Relaxed structures: Ti5MoIr6

One point defect at a time was put into Ti5MoIr6: Ir vacancy (site 4 of 6); H interstitial. The perfect cell has 24 atoms. Its lattice was held, and the atoms relaxed.

Ti5MoIr6 (Pm), relaxed in PBEsol:
{"group": "Pm", "cell": {"a": 5.408, "b": 4.432, "c": 7.419, "beta": 97.73}, "sites": [["Ir", "1a", 0.0545, 0, 0.7276], ["Ir", "1a", 0.3657, 0, 0.065], ["Ir", "1a", 0.6591, 0, 0.4154], ["Ir", "1b", 0.3358, 0.5, 0.5869], ["Ir", "1b", 0.6302, 0.5, 0.948], ["Ir", "1b", 0.9348, 0.5, 0.272], ["Mo", "1a", 0.8846, 0, 0.0662], ["Ti", "1a", 0.1575, 0, 0.3929], ["Ti", "1a", 0.5593, 0, 0.759], ["Ti", "1b", 0.1415, 0.5, 0.9178], ["Ti", "1b", 0.4454, 0.5, 0.253], ["Ti", "1b", 0.8316, 0.5, 0.5962]]}

A neutral Ir vacancy (site 4 of 6) in Ti5MoIr6 (Pm), 24-atom cell, relaxed in PBEsol:
23
Lattice="5.4063 4.4317 0.1453 5.4063 -4.4317 0.1453 -4.2117 0 -7.4677" pbc="T T T"
Ir 3.128 -2.216 -6.93
Ir 3.176 2.216 -6.861
Ti 0.443 -2.216 -6.751
Ti 0.311 2.216 -6.714
Ti -2.133 0.051 -5.648
Ti 3.273 -0.051 -5.502
Ir 0.565 -0.006 -5.328
Ir 5.971 0.006 -5.183
Ti 1.612 2.216 -4.37
Ti 1.517 -2.216 -4.208
Ir 4.267 -2.216 -4.167
Ir 4.282 2.216 -4.18
Ir 2.31 -0.021 -2.994
Ti -0.375 -0.014 -2.875
Ir 7.717 0.021 -2.848
Ti 5.031 0.014 -2.73
Ir 6.076 -2.216 -1.864
Ti 3.07 -2.216 -1.774
Ti 3.22 2.216 -1.841
Mo 0.83 -0.079 -0.468
Ir 3.596 0.034 -0.437
Ir 9.002 -0.034 -0.292
Mo 6.237 0.079 -0.323

A neutral H interstitial in Ti5MoIr6 (Pm), 24-atom cell, relaxed in PBEsol:
25
Lattice="5.4063 4.4317 0.1453 5.4063 -4.4317 0.1453 -4.2117 0 -7.4677" pbc="T T T"
Ir 3.13 -2.214 -6.889
Ir 3.142 2.23 -6.875
Ti 0.353 -2.227 -6.752
Ti 0.327 2.272 -6.772
H 1.829 1.103 -6.11
Ti -2.132 0.008 -5.639
Ti 3.351 -0.043 -5.47
Ir 0.547 -0.023 -5.321
Ir 5.986 0.012 -5.189
Ti 1.622 -2.212 -4.335
Ti 1.616 2.229 -4.329
Ir 4.299 -2.223 -4.202
Ir 4.301 2.224 -4.198
Ir 2.333 0.002 -2.993
Ti -0.39 -0.007 -2.882
Ti 5.022 0.009 -2.753
Ir 7.74 0.003 -2.846
Ti 3.308 -2.202 -1.778
Ir 6.084 -2.215 -1.837
Ti 3.295 2.212 -1.774
Ir 6.091 2.213 -1.831
Mo 0.7 0.004 -0.47
Ir 3.498 -0.006 -0.376
Mo 6.093 -0.016 -0.347
Ir 8.898 0.017 -0.248
